Sc8AlIn3Se4 (R-3m)

This crystal was built from Sc2InSe (R-3m) by replacing 25% of the In by Al in an ordered pattern.

How was it computed?
We optimised the atoms and lattice with plane-wave r2SCAN in VASP, keeping the symmetry. For comparison we relaxed it with PBEsol (VASP) and the machine-learned potential SevenNet-l3i5.

Computing times, on virtual CPUs of a shared Intel Xeon server
Method | k-points | One run
r2SCAN (VASP) | 6×6×6 | not given
r2SCAN (GPAW) | 6×6×6 | 80 min on 8 CPUs
PBEsol (VASP) | 6×6×6 | not given
SevenNet-l3i5 | n/a | under 1 s on 1 CPU
One run is the wall time to compute the 16-atom cell from scratch, at fixed geometry with those k-points, plus any analysis of its bands, orbitals and charges, which differs between methods.

A machine-learned potential finds that this structure, once disturbed, distorts and gains at least 6 meV per atom. The density of states is a broadened average over interpolated bands, and can be 20% or more from the value at the Fermi level itself.

Where are the atoms?
The crystal is trigonal (R-3m). Its primitive cell in extended XYZ format, in Å:
16
Lattice="7.3637 0 0 -3.6818 0 6.3771 0 -7.5539 -4.2514" pbc="T T T"
Sc 1.818 -2.1 -1.049
Sc 0 -2.1 2.099
Sc 5.546 -2.1 -1.049
Sc 3.682 -2.129 2.126
Sc -1.864 -5.454 3.175
Sc 0 -5.425 0
Sc 1.864 -5.454 3.175
Sc 3.682 -5.454 0.027
Se 0 -3.777 -2.126
Se -1.841 -3.777 1.063
Se 3.682 -3.777 -2.126
Se 1.841 -3.777 1.063
Al 0 0 0
In -1.841 0 3.189
In 3.682 0 0
In 1.841 0 3.189

What is known of its stability?
At 0 K, SevenNet-l3i5 finds it unstable, with imaginary vibration at the zone centre (down to 51i cm⁻¹).

What does the calculation predict?
Formation energy (eV/atom): r2SCAN gives −1.114, PBEsol gives −1.018, SevenNet-l3i5 gives −0.959
Volume per atom (Å³): r2SCAN gives 22.17, PBEsol gives 21.42, SevenNet-l3i5 gives 21.91
Bulk modulus (GPa): SevenNet-l3i5 gives 80
Density of states within 0.4 eV of E_F (states/eV per atom): r2SCAN gives 0.45, PBEsol gives 0.50

It has no band gap in r2SCAN, and the states at the Fermi level are mainly Sc d.